Relaxed structures: C17H13F3O5S

Hydrostatic pressure was applied to C17H13F3O5S. The atoms and the lattice relaxed at each pressure.

C17H13F3O5S (P-1), relaxed in rVV10:
{"group": "P-1", "cell": {"a": 8.226, "b": 9.27, "c": 11.031, "alpha": 72.45, "beta": 82.07, "gamma": 80.18}, "sites": [["C", "2i", 0.0541, 0.447, 0.2881], ["C", "2i", 0.0988, 0.704, 0.4727], ["C", "2i", 0.1039, 0.7501, 0.5798], ["C", "2i", 0.1519, 0.1521, 0.9759], ["C", "2i", 0.1678, 0.785, 0.3511], ["C", "2i", 0.1832, 0.8815, 0.5703], ["C", "2i", 0.1993, 0.9365, 0.6734], ["C", "2i", 0.2392, 0.9133, 0.3365], ["C", "2i", 0.2457, 0.1496, 0.76], ["C", "2i", 0.2476, 0.9658, 0.4443], ["C", "2i", 0.2546, 0.0769, 0.6596], ["C", "2i", 0.3129, 0.2835, 0.737], ["C", "2i", 0.3185, 0.0974, 0.4308], ["C", "2i", 0.3208, 0.157, 0.533], ["C", "2i", 0.385, 0.3555, 0.6136], ["C", "2i", 0.3872, 0.2957, 0.5138], ["C", "2i", 0.3931, 0.7613, 0.9638], ["F", "2i", 0.2932, 0.8089, 0.0557], ["F", "2i", 0.4746, 0.8767, 0.8891], ["F", "2i", 0.4942, 0.3559, 0.9806], ["H", "2i", 0.0328, 0.4576, 0.6907], ["H", "2i", 0.0369, 0.6066, 0.4805], ["H", "2i", 0.0794, 0.0822, 0.0558], ["H", "2i", 0.0892, 0.2702, 0.9494], ["H", "2i", 0.1032, 0.4798, 0.1877], ["H", "2i", 0.1557, 0.4151, 0.3503], ["H", "2i", 0.1604, 0.7452, 0.269], ["H", "2i", 0.2763, 0.1502, 0.0025], ["H", "2i", 0.2899, 0.9774, 0.2431], ["H", "2i", 0.3067, 0.3381, 0.8122], ["H", "2i", 0.372, 0.1573, 0.3366], ["H", "2i", 0.4349, 0.4613, 0.5998], ["H", "2i", 0.44, 0.3508, 0.4183], ["O", "2i", 0.0311, 0.6815, 0.6977], ["O", "2i", 0.1543, 0.8468, 0.8005], ["O", "2i", 0.1619, 0.083, 0.8737], ["O", "2i", 0.1665, 0.5915, 0.9561], ["O", "2i", 0.392, 0.6407, 0.7727], ["S", "2i", 0.271, 0.6914, 0.8648]]}

C17H13F3O5S (P-1), at 0.5 GPa, relaxed in rVV10 (doubtful):
{"group": "P-1", "cell": {"a": 8.059, "b": 9.191, "c": 10.992, "alpha": 72.4, "beta": 81.6, "gamma": 79.63}, "sites": [["C", "2i", 0.0576, 0.4502, 0.2868], ["C", "2i", 0.0994, 0.7007, 0.4722], ["C", "2i", 0.1047, 0.7471, 0.5796], ["C", "2i", 0.1528, 0.151, 0.9772], ["C", "2i", 0.1682, 0.783, 0.3497], ["C", "2i", 0.1842, 0.88, 0.5693], ["C", "2i", 0.1997, 0.9356, 0.6726], ["C", "2i", 0.2395, 0.9129, 0.3343], ["C", "2i", 0.2458, 0.1497, 0.7597], ["C", "2i", 0.2484, 0.9657, 0.4424], ["C", "2i", 0.2552, 0.0769, 0.6587], ["C", "2i", 0.3144, 0.2842, 0.7369], ["C", "2i", 0.3191, 0.0988, 0.4285], ["C", "2i", 0.3217, 0.1583, 0.5313], ["C", "2i", 0.3865, 0.3575, 0.6126], ["C", "2i", 0.388, 0.2983, 0.512], ["C", "2i", 0.3944, 0.76, 0.9641], ["F", "2i", 0.2905, 0.8077, 0.0565], ["F", "2i", 0.4761, 0.8771, 0.8888], ["F", "2i", 0.4889, 0.3573, 0.9804], ["H", "2i", 0.0301, 0.4525, 0.6915], ["H", "2i", 0.0369, 0.6025, 0.4805], ["H", "2i", 0.0789, 0.081, 0.0577], ["H", "2i", 0.09, 0.2711, 0.9518], ["H", "2i", 0.1077, 0.4826, 0.1858], ["H", "2i", 0.1601, 0.7432, 0.2673], ["H", "2i", 0.1615, 0.4161, 0.3488], ["H", "2i", 0.2809, 0.1466, 0.0023], ["H", "2i", 0.2897, 0.9782, 0.2402], ["H", "2i", 0.3083, 0.3388, 0.8126], ["H", "2i", 0.3722, 0.1601, 0.3336], ["H", "2i", 0.4364, 0.4642, 0.5987], ["H", "2i", 0.4404, 0.3547, 0.4158], ["O", "2i", 0.0312, 0.6777, 0.6984], ["O", "2i", 0.1532, 0.8454, 0.8002], ["O", "2i", 0.1599, 0.0829, 0.874], ["O", "2i", 0.1659, 0.5878, 0.9564], ["O", "2i", 0.3984, 0.637, 0.773], ["S", "2i", 0.2726, 0.6885, 0.8649]]}

C17H13F3O5S (P-1), at 0.5 GPa, relaxed in r2SCAN+D3(BJ):
{"group": "P-1", "cell": {"a": 8.055, "b": 9.158, "c": 10.969, "alpha": 72.53, "beta": 82.13, "gamma": 79.62}, "sites": [["C", "2i", 0.0525, 0.4473, 0.2896], ["C", "2i", 0.1005, 0.702, 0.472], ["C", "2i", 0.1063, 0.7483, 0.5789], ["C", "2i", 0.1527, 0.1514, 0.9738], ["C", "2i", 0.1684, 0.7841, 0.3505], ["C", "2i", 0.1852, 0.8807, 0.5691], ["C", "2i", 0.201, 0.9359, 0.6722], ["C", "2i", 0.2392, 0.9133, 0.3356], ["C", "2i", 0.2465, 0.1494, 0.7595], ["C", "2i", 0.2482, 0.9661, 0.4433], ["C", "2i", 0.2557, 0.0768, 0.6588], ["C", "2i", 0.3145, 0.2833, 0.7373], ["C", "2i", 0.3183, 0.0987, 0.43], ["C", "2i", 0.3211, 0.1579, 0.5324], ["C", "2i", 0.386, 0.3562, 0.614], ["C", "2i", 0.3872, 0.2972, 0.5138], ["C", "2i", 0.3913, 0.7602, 0.9621], ["F", "2i", 0.2889, 0.8074, 0.0527], ["F", "2i", 0.4718, 0.8756, 0.889], ["F", "2i", 0.4942, 0.3564, 0.9826], ["H", "2i", 0.0346, 0.4559, 0.6889], ["H", "2i", 0.0385, 0.6041, 0.4801], ["H", "2i", 0.0795, 0.0819, 0.0535], ["H", "2i", 0.0895, 0.2709, 0.9478], ["H", "2i", 0.1019, 0.4799, 0.1894], ["H", "2i", 0.1559, 0.4132, 0.3517], ["H", "2i", 0.1603, 0.744, 0.2685], ["H", "2i", 0.2793, 0.1479, 0.0004], ["H", "2i", 0.2891, 0.9781, 0.2423], ["H", "2i", 0.3078, 0.338, 0.8127], ["H", "2i", 0.3709, 0.1596, 0.336], ["H", "2i", 0.4358, 0.4624, 0.6005], ["H", "2i", 0.4391, 0.3529, 0.4184], ["O", "2i", 0.0348, 0.6797, 0.6961], ["O", "2i", 0.1563, 0.8459, 0.7983], ["O", "2i", 0.1619, 0.0831, 0.8719], ["O", "2i", 0.1661, 0.5914, 0.9516], ["O", "2i", 0.3956, 0.6395, 0.7727], ["S", "2i", 0.2717, 0.691, 0.8627]]}

C17H13F3O5S (P-1), at 1 GPa, relaxed in rVV10 (doubtful):
{"group": "P-1", "cell": {"a": 7.943, "b": 9.119, "c": 10.955, "alpha": 72.61, "beta": 81.16, "gamma": 79.05}, "sites": [["C", "2i", 0.0598, 0.4517, 0.2851], ["C", "2i", 0.1014, 0.6973, 0.4723], ["C", "2i", 0.1058, 0.7451, 0.5796], ["C", "2i", 0.153, 0.1516, 0.9787], ["C", "2i", 0.1701, 0.7799, 0.349], ["C", "2i", 0.1851, 0.8791, 0.5686], ["C", "2i", 0.2003, 0.9355, 0.6721], ["C", "2i", 0.2404, 0.9114, 0.3329], ["C", "2i", 0.2456, 0.1509, 0.7599], ["C", "2i", 0.249, 0.9653, 0.4411], ["C", "2i", 0.2554, 0.0778, 0.6582], ["C", "2i", 0.3156, 0.2854, 0.7375], ["C", "2i", 0.3191, 0.0997, 0.427], ["C", "2i", 0.3217, 0.1596, 0.5302], ["C", "2i", 0.3877, 0.3593, 0.6126], ["C", "2i", 0.3881, 0.3004, 0.5112], ["C", "2i", 0.3946, 0.76, 0.9646], ["F", "2i", 0.2864, 0.808, 0.057], ["F", "2i", 0.4765, 0.8781, 0.8893], ["F", "2i", 0.486, 0.3577, 0.9799], ["H", "2i", 0.0282, 0.4489, 0.6929], ["H", "2i", 0.0395, 0.5978, 0.4812], ["H", "2i", 0.0778, 0.0818, 0.0595], ["H", "2i", 0.0906, 0.2734, 0.9547], ["H", "2i", 0.1103, 0.4829, 0.1836], ["H", "2i", 0.1627, 0.739, 0.2667], ["H", "2i", 0.1657, 0.4161, 0.3466], ["H", "2i", 0.2839, 0.1443, 0.0028], ["H", "2i", 0.2902, 0.9772, 0.2382], ["H", "2i", 0.3095, 0.3401, 0.8138], ["H", "2i", 0.3719, 0.1616, 0.3316], ["H", "2i", 0.438, 0.4664, 0.5988], ["H", "2i", 0.4399, 0.3576, 0.4146], ["O", "2i", 0.0317, 0.6759, 0.6992], ["O", "2i", 0.1528, 0.845, 0.7998], ["O", "2i", 0.1579, 0.0844, 0.8744], ["O", "2i", 0.1663, 0.5853, 0.9554], ["O", "2i", 0.4049, 0.6354, 0.7724], ["S", "2i", 0.2746, 0.6871, 0.8644]]}

C17H13F3O5S (P-1), at 1 GPa, relaxed in r2SCAN+D3(BJ):
{"group": "P-1", "cell": {"a": 7.92, "b": 9.094, "c": 10.919, "alpha": 72.55, "beta": 81.76, "gamma": 79.12}, "sites": [["C", "2i", 0.0555, 0.4495, 0.2884], ["C", "2i", 0.1017, 0.6988, 0.4716], ["C", "2i", 0.1067, 0.7462, 0.5787], ["C", "2i", 0.1536, 0.1506, 0.9755], ["C", "2i", 0.17, 0.7813, 0.3491], ["C", "2i", 0.1856, 0.8798, 0.5681], ["C", "2i", 0.201, 0.9356, 0.6715], ["C", "2i", 0.24, 0.9122, 0.3334], ["C", "2i", 0.2462, 0.1501, 0.7593], ["C", "2i", 0.2488, 0.9657, 0.4415], ["C", "2i", 0.2558, 0.0773, 0.658], ["C", "2i", 0.3158, 0.284, 0.7374], ["C", "2i", 0.3188, 0.0996, 0.4278], ["C", "2i", 0.3215, 0.1589, 0.5309], ["C", "2i", 0.3876, 0.3577, 0.6133], ["C", "2i", 0.388, 0.299, 0.5123], ["C", "2i", 0.3922, 0.7592, 0.9623], ["F", "2i", 0.2868, 0.8067, 0.0535], ["F", "2i", 0.4728, 0.8759, 0.8886], ["F", "2i", 0.4899, 0.3576, 0.9825], ["H", "2i", 0.033, 0.452, 0.6904], ["H", "2i", 0.0396, 0.6001, 0.4802], ["H", "2i", 0.0794, 0.081, 0.0558], ["H", "2i", 0.0908, 0.2718, 0.951], ["H", "2i", 0.1062, 0.4811, 0.1876], ["H", "2i", 0.1606, 0.4149, 0.3506], ["H", "2i", 0.1624, 0.7405, 0.267], ["H", "2i", 0.2836, 0.1441, 0.0007], ["H", "2i", 0.29, 0.9774, 0.2395], ["H", "2i", 0.3093, 0.3387, 0.8134], ["H", "2i", 0.3713, 0.1613, 0.3332], ["H", "2i", 0.4381, 0.4642, 0.5998], ["H", "2i", 0.44, 0.3555, 0.4163], ["O", "2i", 0.0339, 0.6775, 0.6967], ["O", "2i", 0.1548, 0.8453, 0.7982], ["O", "2i", 0.1596, 0.0839, 0.8723], ["O", "2i", 0.1652, 0.5889, 0.952], ["O", "2i", 0.3999, 0.6368, 0.7726], ["S", "2i", 0.2725, 0.689, 0.8629]]}

C17H13F3O5S (P-1), at 1 GPa, relaxed in HSE06+D3(BJ):
{"group": "P-1", "cell": {"a": 8.006, "b": 9.127, "c": 10.898, "alpha": 72.66, "beta": 81.55, "gamma": 79.57}, "sites": [["C", "2i", 0.0544, 0.4465, 0.287], ["C", "2i", 0.102, 0.7001, 0.4737], ["C", "2i", 0.1066, 0.7472, 0.5806], ["C", "2i", 0.1539, 0.1514, 0.9758], ["C", "2i", 0.1706, 0.7819, 0.351], ["C", "2i", 0.1856, 0.8803, 0.57], ["C", "2i", 0.2017, 0.9355, 0.6734], ["C", "2i", 0.2404, 0.9118, 0.3353], ["C", "2i", 0.2458, 0.1504, 0.7603], ["C", "2i", 0.2487, 0.9652, 0.4435], ["C", "2i", 0.2555, 0.0772, 0.6591], ["C", "2i", 0.314, 0.284, 0.7374], ["C", "2i", 0.3185, 0.0984, 0.4293], ["C", "2i", 0.3205, 0.158, 0.5321], ["C", "2i", 0.3856, 0.3572, 0.6129], ["C", "2i", 0.3867, 0.298, 0.5126], ["C", "2i", 0.3934, 0.7606, 0.9625], ["F", "2i", 0.291, 0.8071, 0.0541], ["F", "2i", 0.4742, 0.8756, 0.8893], ["F", "2i", 0.4924, 0.3557, 0.9838], ["H", "2i", 0.0319, 0.4553, 0.6916], ["H", "2i", 0.0403, 0.6016, 0.4822], ["H", "2i", 0.0802, 0.0825, 0.0569], ["H", "2i", 0.0918, 0.2715, 0.9513], ["H", "2i", 0.1055, 0.4788, 0.1862], ["H", "2i", 0.1581, 0.413, 0.349], ["H", "2i", 0.1635, 0.7412, 0.2687], ["H", "2i", 0.2815, 0.1468, 0.0016], ["H", "2i", 0.2905, 0.9767, 0.2413], ["H", "2i", 0.3076, 0.3387, 0.8134], ["H", "2i", 0.3709, 0.1597, 0.3345], ["H", "2i", 0.4356, 0.4637, 0.5991], ["H", "2i", 0.4388, 0.3539, 0.4163], ["O", "2i", 0.034, 0.6789, 0.6981], ["O", "2i", 0.1583, 0.8453, 0.7996], ["O", "2i", 0.161, 0.0847, 0.8735], ["O", "2i", 0.1678, 0.5924, 0.9533], ["O", "2i", 0.3974, 0.6405, 0.7728], ["S", "2i", 0.2733, 0.692, 0.8637]]}

C17H13F3O5S (P-1), at 2 GPa, relaxed in r2SCAN+D3(BJ):
{"group": "P-1", "cell": {"a": 7.706, "b": 9.005, "c": 10.848, "alpha": 72.62, "beta": 81.22, "gamma": 78.41}, "sites": [["C", "2i", 0.0599, 0.4525, 0.2865], ["C", "2i", 0.1044, 0.6939, 0.4705], ["C", "2i", 0.1075, 0.743, 0.5778], ["C", "2i", 0.1567, 0.1479, 0.9779], ["C", "2i", 0.1733, 0.7769, 0.3469], ["C", "2i", 0.1864, 0.8783, 0.5663], ["C", "2i", 0.2006, 0.935, 0.6701], ["C", "2i", 0.2418, 0.9105, 0.3301], ["C", "2i", 0.2456, 0.1505, 0.759], ["C", "2i", 0.2496, 0.9654, 0.4385], ["C", "2i", 0.2554, 0.0778, 0.6566], ["C", "2i", 0.3178, 0.2844, 0.7377], ["C", "2i", 0.3191, 0.1012, 0.4244], ["C", "2i", 0.3217, 0.1605, 0.5285], ["C", "2i", 0.3889, 0.3015, 0.5103], ["C", "2i", 0.3901, 0.3592, 0.6125], ["C", "2i", 0.3942, 0.7578, 0.9616], ["F", "2i", 0.2849, 0.8055, 0.0542], ["F", "2i", 0.4744, 0.8764, 0.8864], ["F", "2i", 0.4818, 0.359, 0.9842], ["H", "2i", 0.0312, 0.4463, 0.6933], ["H", "2i", 0.0428, 0.5935, 0.4799], ["H", "2i", 0.0811, 0.0783, 0.0593], ["H", "2i", 0.095, 0.2716, 0.9565], ["H", "2i", 0.113, 0.4823, 0.185], ["H", "2i", 0.167, 0.7346, 0.2648], ["H", "2i", 0.1673, 0.4176, 0.3491], ["H", "2i", 0.2916, 0.9763, 0.2352], ["H", "2i", 0.2927, 0.1363, 0.0001], ["H", "2i", 0.3117, 0.339, 0.8146], ["H", "2i", 0.3714, 0.1641, 0.3289], ["H", "2i", 0.4411, 0.359, 0.4136], ["H", "2i", 0.4418, 0.4662, 0.5992], ["O", "2i", 0.0322, 0.6751, 0.6969], ["O", "2i", 0.1524, 0.8446, 0.7975], ["O", "2i", 0.1559, 0.0844, 0.8728], ["O", "2i", 0.162, 0.5859, 0.9522], ["O", "2i", 0.4059, 0.6316, 0.7722], ["S", "2i", 0.2729, 0.686, 0.8625]]}
